Crystal record: Ca2H3AsO6 (P-62m)

This crystal was built from Sr2H3NO6 (P-62m) by replacing Sr by Ca, then replacing N by As.

r2SCAN: meta-GGA DFT (our DFT code), gave the structure
G0W0@PBE: many-body GW (VASP), at the r2SCAN geometry
PBEsol: plane-wave DFT (VASP), relaxed for itself
SevenNet-0: machine-learned potential, relaxed for itself

Computing times, on virtual CPUs of a shared Intel Xeon (Granite Rapids) server
Method | k-points | One run
r2SCAN (our DFT code) | 5×5×7 | 31 s on 1 CPU
PBEsol (VASP) | 5×5×7 | not given
r2SCAN+D3(BJ)-ATM (our DFT code) | 5×5×7 | 28 s on 1 CPU
HSE06@PBE (GPAW) | 3×3×4 | not given
G0W0@PBE (VASP) | 2×2×3 | not given
SevenNet-0 | n/a | under 1 s on 1 CPU
One run is the wall time to compute the 12-atom cell from scratch, at fixed geometry with those k-points, plus any analysis of its bands, orbitals and charges, which differs between methods.

A machine-learned potential finds that this structure, once disturbed, distorts and gains at least 103 meV per atom. The G0W0@PBE gap is rough, as its k-mesh is coarse.

Property | Method and value
Band gap (eV) | r2SCAN gives 1.58, G0W0@PBE gives 3.02, PBEsol gives 0.84
Formation energy (eV/atom) | r2SCAN gives −1.764, PBEsol gives −1.689, SevenNet-0 gives −1.668
Volume per atom (Å³) | r2SCAN gives 10.85, PBEsol gives 10.69, SevenNet-0 gives 11.25
Mean static permittivity | r2SCAN gives 26.9
Harmonic-mean electron mass (m_e) | r2SCAN gives 0.584, PBEsol gives 0.422
Long-wavelength refractive index | r2SCAN gives 1.86

In r2SCAN the gap is direct. In our DFT code, PBEsol gives a band gap of 0.97 eV (while in VASP it gives 0.84 eV).

At 0 K, r2SCAN finds it unstable against strain, though local-orbital PBEsol in the program CP2K finds no imaginary vibration at the zone centre.

The crystal is hexagonal (P-62m). Its primitive cell in POSCAR format:
Ca2H3AsO6
1.0
6.5989 0 0
-3.2994 5.7148 0
0 0 3.4531
H As O Ca
3 1 6 2
Direct
0.6962 0.6962 0
0.3038 0 0
0 0.3038 0
0 0 0.5
0.2465 0.2465 0.5
0.7535 0 0.5
0 0.7535 0.5
0.5509 0.5509 0
0.4491 0 0
0 0.4491 0
0.6667 0.3333 0.5
0.3333 0.6667 0.5

As has 3 O at 1.63 Å.